Relaxed structures: GeC

Biaxial strain was applied to GeC in the (0001) plane. Positive strain is tensile. The atoms and the rest of the lattice relaxed, so that the only stress is the imposed one.

GeC (P-6m2), relaxed in LDA (GPAW):
{"group": "P-6m2", "cell": {"a": 3.198, "c": 10.742}, "sites": [["C", "2g", 0, 0, 0.1771], ["C", "2i", "2/3", "1/3", 0.4264], ["Ge", "2g", 0, 0, 0.3596], ["Ge", "2h", "1/3", "2/3", 0.1142]]}

GeC (P-6m2), relaxed in TM (VASP):
{"group": "P-6m2", "cell": {"a": 3.209, "c": 10.776}, "sites": [["C", "2g", 0, 0, 0.1776], ["C", "2i", "2/3", "1/3", 0.4256], ["Ge", "2g", 0, 0, 0.3601], ["Ge", "2h", "1/3", "2/3", 0.1146]]}

GeC (P-6m2), -1% biaxial strain in the (0001) plane, relaxed in r2SCAN (VASP):
{"group": "P-6m2", "cell": {"a": 3.188, "c": 10.839}, "sites": [["C", "2g", 0, 0, 0.1777], ["C", "2i", "2/3", "1/3", 0.4258], ["Ge", "2g", 0, 0, 0.3595], ["Ge", "2h", "1/3", "2/3", 0.1142]]}

GeC (P-6m2), -1% biaxial strain in the (0001) plane, relaxed in PBEsol (Quantum ESPRESSO):
{"group": "P-6m2", "cell": {"a": 3.181, "c": 10.822}, "sites": [["C", "2g", 0, 0, 0.1779], ["C", "2i", "2/3", "1/3", 0.4264], ["Ge", "2g", 0, 0, 0.3596], ["Ge", "2h", "1/3", "2/3", 0.1142]]}

GeC (P-6m2), -1% biaxial strain in the (0001) plane, relaxed in LDA (GPAW):
{"group": "P-6m2", "cell": {"a": 3.166, "c": 10.766}, "sites": [["C", "2g", 0, 0, 0.1777], ["C", "2i", "2/3", "1/3", 0.4268], ["Ge", "2g", 0, 0, 0.3596], ["Ge", "2h", "1/3", "2/3", 0.114]]}

GeC (P-6m2), -1% biaxial strain in the (0001) plane, relaxed in TM (VASP):
{"group": "P-6m2", "cell": {"a": 3.177, "c": 10.805}, "sites": [["C", "2g", 0, 0, 0.1783], ["C", "2i", "2/3", "1/3", 0.426], ["Ge", "2g", 0, 0, 0.3601], ["Ge", "2h", "1/3", "2/3", 0.1145]]}

GeC (P-6m2), -2% biaxial strain in the (0001) plane, relaxed in r2SCAN (VASP):
{"group": "P-6m2", "cell": {"a": 3.156, "c": 10.858}, "sites": [["C", "2g", 0, 0, 0.1783], ["C", "2i", "2/3", "1/3", 0.4261], ["Ge", "2g", 0, 0, 0.3595], ["Ge", "2h", "1/3", "2/3", 0.114]]}

GeC (P-6m2), -2% biaxial strain in the (0001) plane, relaxed in PBEsol (Quantum ESPRESSO):
{"group": "P-6m2", "cell": {"a": 3.149, "c": 10.844}, "sites": [["C", "2g", 0, 0, 0.1784], ["C", "2i", "2/3", "1/3", 0.4268], ["Ge", "2g", 0, 0, 0.3596], ["Ge", "2h", "1/3", "2/3", 0.114]]}

GeC (P-6m2), -2% biaxial strain in the (0001) plane, relaxed in LDA (GPAW):
{"group": "P-6m2", "cell": {"a": 3.134, "c": 10.791}, "sites": [["C", "2g", 0, 0, 0.1783], ["C", "2i", "2/3", "1/3", 0.4272], ["Ge", "2g", 0, 0, 0.3595], ["Ge", "2h", "1/3", "2/3", 0.1137]]}

GeC (P-6m2), -2% biaxial strain in the (0001) plane, relaxed in TM (VASP):
{"group": "P-6m2", "cell": {"a": 3.145, "c": 10.829}, "sites": [["C", "2g", 0, 0, 0.179], ["C", "2i", "2/3", "1/3", 0.4264], ["Ge", "2g", 0, 0, 0.36], ["Ge", "2h", "1/3", "2/3", 0.1144]]}

GeC (P-6m2), -3% biaxial strain in the (0001) plane, relaxed in r2SCAN (VASP):
{"group": "P-6m2", "cell": {"a": 3.124, "c": 10.879}, "sites": [["C", "2g", 0, 0, 0.1788], ["C", "2i", "2/3", "1/3", 0.4265], ["Ge", "2g", 0, 0, 0.3595], ["Ge", "2h", "1/3", "2/3", 0.1138]]}

GeC (P-6m2), -3% biaxial strain in the (0001) plane, relaxed in PBEsol (Quantum ESPRESSO):
{"group": "P-6m2", "cell": {"a": 3.117, "c": 10.867}, "sites": [["C", "2g", 0, 0, 0.179], ["C", "2i", "2/3", "1/3", 0.4272], ["Ge", "2g", 0, 0, 0.3595], ["Ge", "2h", "1/3", "2/3", 0.1137]]}

GeC (P-6m2), -3% biaxial strain in the (0001) plane, relaxed in LDA (GPAW):
{"group": "P-6m2", "cell": {"a": 3.102, "c": 10.818}, "sites": [["C", "2g", 0, 0, 0.1789], ["C", "2i", "2/3", "1/3", 0.4276], ["Ge", "2g", 0, 0, 0.3595], ["Ge", "2h", "1/3", "2/3", 0.1134]]}

GeC (P-6m2), -3% biaxial strain in the (0001) plane, relaxed in TM (VASP):
{"group": "P-6m2", "cell": {"a": 3.113, "c": 10.87}, "sites": [["C", "2g", 0, 0, 0.1799], ["C", "2i", "2/3", "1/3", 0.4269], ["Ge", "2g", 0, 0, 0.3595], ["Ge", "2h", "1/3", "2/3", 0.1153]]}

GeC (P-6m2), -3% biaxial strain in the (0001) plane, other dimensions held, relaxed in r2SCAN (VASP):
{"group": "P-6m2", "cell": {"a": 3.124, "c": 10.821}, "sites": [["C", "2g", 0, 0, 0.1784], ["C", "2i", "2/3", "1/3", 0.4263], ["Ge", "2g", 0, 0, 0.3593], ["Ge", "2h", "1/3", "2/3", 0.1136]]}

GeC (P-6m2), -3% biaxial strain in the (0001) plane, other dimensions held, relaxed in PBEsol (Quantum ESPRESSO):
{"group": "P-6m2", "cell": {"a": 3.117, "c": 10.801}, "sites": [["C", "2g", 0, 0, 0.1785], ["C", "2i", "2/3", "1/3", 0.4269], ["Ge", "2g", 0, 0, 0.3593], ["Ge", "2h", "1/3", "2/3", 0.1135]]}

GeC (P-6m2), -3% biaxial strain in the (0001) plane, other dimensions held, relaxed in LDA (GPAW):
{"group": "P-6m2", "cell": {"a": 3.102, "c": 10.742}, "sites": [["C", "2g", 0, 0, 0.1783], ["C", "2i", "2/3", "1/3", 0.4273], ["Ge", "2g", 0, 0, 0.3593], ["Ge", "2h", "1/3", "2/3", 0.1132]]}

GeC (P-6m2), -3% biaxial strain in the (0001) plane, other dimensions held, relaxed in TM (VASP):
{"group": "P-6m2", "cell": {"a": 3.113, "c": 10.777}, "sites": [["C", "2g", 0, 0, 0.1792], ["C", "2i", "2/3", "1/3", 0.4265], ["Ge", "2g", 0, 0, 0.3598], ["Ge", "2h", "1/3", "2/3", 0.1142]]}
